Computed properties of BaCaTi2O6 (I-42m)

BaCaTi2O6 was built from SrCaTi2O6 (I-42m; itself made from SrTiO3 by substitution) by replacing Sr by Ba.

The geometry is from LDA (VASP, 520 eV cutoff) under symmetry constraints. Single-point runs followed with the hybrid HSE06 (VASP). Values from local-orbital PBE+U (SIESTA; U = 3 eV on Ti 3d) and the machine-learned potential MACE-MPA-0 follow a separate relaxation.

Computing times, on virtual CPUs of a shared server
Method | k-points | One run
LDA (VASP) | 6×6×6 | not given
PBE+U (SIESTA) | 6×6×6 | 81 s on 4 CPUs
HSE06 (VASP) | 3×3×3 | not given
MACE-MPA-0 | n/a | under 1 s on 1 CPU
One run is the wall time to compute the 10-atom cell from scratch, at fixed geometry with those k-points, plus any analysis of its bands, orbitals and charges, which differs between methods.

A machine-learned potential finds that this structure, once disturbed, distorts and gains at least 11 meV per atom.

Property | Method and value
Band gap (eV) | LDA gives 1.96, HSE06 gives 3.54, PBE+U gives 2.28
Formation energy (eV/atom) | LDA gives −3.517, MACE-MPA-0 gives −3.217
Volume per atom (Å³) | LDA gives 11.64, PBE+U gives 12.51, MACE-MPA-0 gives 12.39
Harmonic-mean electron mass (m_e) | PBE+U gives 1.642
Mean electronic permittivity | LDA gives 6.55
Highest TO phonon at Γ (cm⁻¹) | LDA gives 799, PBE+U gives 755, MACE-MPA-0 gives 760

In LDA the gap is direct; the valence edge is mainly O p; the conduction edge is mainly Ti d.

At 0 K, LDA finds it unstable, with imaginary vibration at the zone centre (down to 90i cm⁻¹).

The crystal is tetragonal, I-42m (No. 121), with a = 5.453 Å, c = 7.831 Å. Its sites are O 8i (0.286, 0.286, 0.232), 4c (0, 1/2, 0); Ca 2b (0, 0, 1/2); Ti 4d (0, 1/2, 1/4); Ba 2a (0, 0, 0). Ca has 8 O at 2.46 to 2.73 Å; Ti has 6 O at 1.95 to 1.96 Å.